Relaxed structures: Ta2VB4

In Ta2VB4, every V atom was replaced by Nb, Mo or W. Each began in the structure of Ta2VB4, and the atoms and the lattice relaxed within its symmetry.

Ta2VB4 (Immm), relaxed in PBEsol (our DFT code):
{"group": "Immm", "cell": {"a": 3.071, "b": 3.207, "c": 13.791}, "sites": [["B", "4i", 0, 0, 0.3708], ["B", "4j", 0, 0.5, 0.0618], ["Ta", "4i", 0, 0, 0.1837], ["V", "2b", 0, 0.5, 0.5]]}

Ta2VB4 (Immm), relaxed in LDA (VASP):
{"group": "Immm", "cell": {"a": 3.056, "b": 3.192, "c": 13.729}, "sites": [["B", "4i", 0, 0, 0.3713], ["B", "4j", 0, 0.5, 0.0617], ["Ta", "4i", 0, 0, 0.1837], ["V", "2b", 0, 0.5, 0.5]]}

Ta2VB4 (Immm), relaxed in mBEEF (VASP):
{"group": "Immm", "cell": {"a": 3.057, "b": 3.218, "c": 13.737}, "sites": [["B", "4i", 0, 0, 0.3706], ["B", "4j", 0, 0.5, 0.0619], ["Ta", "4i", 0, 0, 0.1842], ["V", "2b", 0, 0.5, 0.5]]}

Ta2VB4 (Immm), relaxed in r2SCAN+SOC (our DFT code):
{"group": "Immm", "cell": {"a": 3.08, "b": 3.224, "c": 13.823}, "sites": [["B", "4i", 0, 0, 0.3708], ["B", "4j", 0, 0.5, 0.0616], ["Ta", "4i", 0, 0, 0.1836], ["V", "2b", 0, 0.5, 0.5]]}

Ta2VB4 (Immm), relaxed in HSE06 (our DFT code):
{"group": "Immm", "cell": {"a": 3.075, "b": 3.211, "c": 13.803}, "sites": [["B", "4i", 0, 0, 0.3709], ["B", "4j", 0, 0.5, 0.0614], ["Ta", "4i", 0, 0, 0.1834], ["V", "2b", 0, 0.5, 0.5]]}

Ta2VB4 (Immm), relaxed in HISS (our DFT code):
{"group": "Immm", "cell": {"a": 3.063, "b": 3.202, "c": 13.741}, "sites": [["B", "4i", 0, 0, 0.3709], ["B", "4j", 0, 0.5, 0.0613], ["Ta", "4i", 0, 0, 0.1833], ["V", "2b", 0, 0.5, 0.5]]}

Ta2NbB4 (Immm), relaxed in r2SCAN (our DFT code):
{"group": "Immm", "cell": {"a": 3.137, "b": 3.296, "c": 14.021}, "sites": [["B", "4i", 0, 0, 0.3661], ["B", "4j", 0, 0.5, 0.0644], ["Nb", "2b", 0, 0.5, 0.5], ["Ta", "4i", 0, 0, 0.1852]]}

Ta2NbB4 (Immm), relaxed in LDA (VASP):
{"group": "Immm", "cell": {"a": 3.114, "b": 3.269, "c": 13.936}, "sites": [["B", "4i", 0, 0, 0.3662], ["B", "4j", 0, 0.5, 0.0646], ["Nb", "2b", 0, 0.5, 0.5], ["Ta", "4i", 0, 0, 0.1855]]}

Ta2NbB4 (Immm), relaxed in mBEEF (VASP):
{"group": "Immm", "cell": {"a": 3.109, "b": 3.286, "c": 13.907}, "sites": [["B", "4i", 0, 0, 0.3663], ["B", "4j", 0, 0.5, 0.0645], ["Nb", "2b", 0, 0.5, 0.5], ["Ta", "4i", 0, 0, 0.1857]]}

Ta2NbB4 (Immm), relaxed in r2SCAN+SOC (our DFT code):
{"group": "Immm", "cell": {"a": 3.136, "b": 3.297, "c": 14.015}, "sites": [["B", "4i", 0, 0, 0.366], ["B", "4j", 0, 0.5, 0.0644], ["Nb", "2b", 0, 0.5, 0.5], ["Ta", "4i", 0, 0, 0.1852]]}

Ta2NbB4 (Immm), relaxed in HSE06 (our DFT code):
{"group": "Immm", "cell": {"a": 3.131, "b": 3.288, "c": 13.991}, "sites": [["B", "4i", 0, 0, 0.3662], ["B", "4j", 0, 0.5, 0.0643], ["Nb", "2b", 0, 0.5, 0.5], ["Ta", "4i", 0, 0, 0.185]]}

Ta2NbB4 (Immm), relaxed in HISS (our DFT code):
{"group": "Immm", "cell": {"a": 3.121, "b": 3.281, "c": 13.936}, "sites": [["B", "4i", 0, 0, 0.3662], ["B", "4j", 0, 0.5, 0.0642], ["Nb", "2b", 0, 0.5, 0.5], ["Ta", "4i", 0, 0, 0.1849]]}

Ta2MoB4 (Immm), relaxed in PBEsol (our DFT code):
{"group": "Immm", "cell": {"a": 3.103, "b": 3.253, "c": 13.876}, "sites": [["B", "4i", 0, 0, 0.3667], ["B", "4j", 0, 0.5, 0.0634], ["Mo", "2b", 0, 0.5, 0.5], ["Ta", "4i", 0, 0, 0.1845]]}

Ta2MoB4 (Immm), relaxed in r2SCAN+SOC (our DFT code):
{"group": "Immm", "cell": {"a": 3.111, "b": 3.272, "c": 13.905}, "sites": [["B", "4i", 0, 0, 0.3665], ["B", "4j", 0, 0.5, 0.0634], ["Mo", "2b", 0, 0.5, 0.5], ["Ta", "4i", 0, 0, 0.1844]]}

Ta2MoB4 (Immm), relaxed in HSE06 (our DFT code):
{"group": "Immm", "cell": {"a": 3.105, "b": 3.266, "c": 13.866}, "sites": [["B", "4i", 0, 0, 0.3668], ["B", "4j", 0, 0.5, 0.0632], ["Mo", "2b", 0, 0.5, 0.5], ["Ta", "4i", 0, 0, 0.1841]]}

Ta2MoB4 (Immm), relaxed in HISS (our DFT code):
{"group": "Immm", "cell": {"a": 3.094, "b": 3.254, "c": 13.82}, "sites": [["B", "4i", 0, 0, 0.3668], ["B", "4j", 0, 0.5, 0.0631], ["Mo", "2b", 0, 0.5, 0.5], ["Ta", "4i", 0, 0, 0.1841]]}

Ta2WB4 (Immm), relaxed in PBEsol (our DFT code):
{"group": "Immm", "cell": {"a": 3.11, "b": 3.245, "c": 13.878}, "sites": [["B", "4i", 0, 0, 0.3666], ["B", "4j", 0, 0.5, 0.0634], ["Ta", "4i", 0, 0, 0.1846], ["W", "2b", 0, 0.5, 0.5]]}

Ta2WB4 (Immm), relaxed in r2SCAN+SOC (our DFT code):
{"group": "Immm", "cell": {"a": 3.117, "b": 3.262, "c": 13.897}, "sites": [["B", "4i", 0, 0, 0.3665], ["B", "4j", 0, 0.5, 0.0633], ["Ta", "4i", 0, 0, 0.1843], ["W", "2b", 0, 0.5, 0.5]]}

Ta2WB4 (Immm), relaxed in HSE06 (our DFT code):
{"group": "Immm", "cell": {"a": 3.115, "b": 3.254, "c": 13.881}, "sites": [["B", "4i", 0, 0, 0.3665], ["B", "4j", 0, 0.5, 0.0632], ["Ta", "4i", 0, 0, 0.1843], ["W", "2b", 0, 0.5, 0.5]]}

Ta2WB4 (Immm), relaxed in HISS (our DFT code):
{"group": "Immm", "cell": {"a": 3.104, "b": 3.244, "c": 13.83}, "sites": [["B", "4i", 0, 0, 0.3666], ["B", "4j", 0, 0.5, 0.0632], ["Ta", "4i", 0, 0, 0.1842], ["W", "2b", 0, 0.5, 0.5]]}

Ta2NbB4 (Immm), held on the lattice of Ta2VB4, relaxed in r2SCAN (our DFT code):
{"group": "Immm", "cell": {"a": 3.081, "b": 3.225, "c": 13.826}, "sites": [["B", "4i", 0, 0, 0.3662], ["B", "4j", 0, 0.5, 0.0643], ["Nb", "2b", 0, 0.5, 0.5], ["Ta", "4i", 0, 0, 0.1855]]}

Ta2NbB4 (Immm), held on the lattice of Ta2VB4, relaxed in PBEsol (our DFT code):
{"group": "Immm", "cell": {"a": 3.071, "b": 3.207, "c": 13.791}, "sites": [["B", "4i", 0, 0, 0.3663], ["B", "4j", 0, 0.5, 0.0643], ["Nb", "2b", 0, 0.5, 0.5], ["Ta", "4i", 0, 0, 0.1856]]}

Ta2NbB4 (Immm), held on the lattice of Ta2VB4, relaxed in r2SCAN+SOC (our DFT code):
{"group": "Immm", "cell": {"a": 3.08, "b": 3.224, "c": 13.823}, "sites": [["B", "4i", 0, 0, 0.3662], ["B", "4j", 0, 0.5, 0.0644], ["Nb", "2b", 0, 0.5, 0.5], ["Ta", "4i", 0, 0, 0.1855]]}

Ta2NbB4 (Immm), held on the lattice of Ta2VB4, relaxed in HSE06 (our DFT code):
{"group": "Immm", "cell": {"a": 3.075, "b": 3.211, "c": 13.802}, "sites": [["B", "4i", 0, 0, 0.3665], ["B", "4j", 0, 0.5, 0.0642], ["Nb", "2b", 0, 0.5, 0.5], ["Ta", "4i", 0, 0, 0.1853]]}

Ta2NbB4 (Immm), held on the lattice of Ta2VB4, relaxed in HISS (our DFT code):
{"group": "Immm", "cell": {"a": 3.063, "b": 3.202, "c": 13.741}, "sites": [["B", "4i", 0, 0, 0.3665], ["B", "4j", 0, 0.5, 0.0642], ["Nb", "2b", 0, 0.5, 0.5], ["Ta", "4i", 0, 0, 0.1852]]}
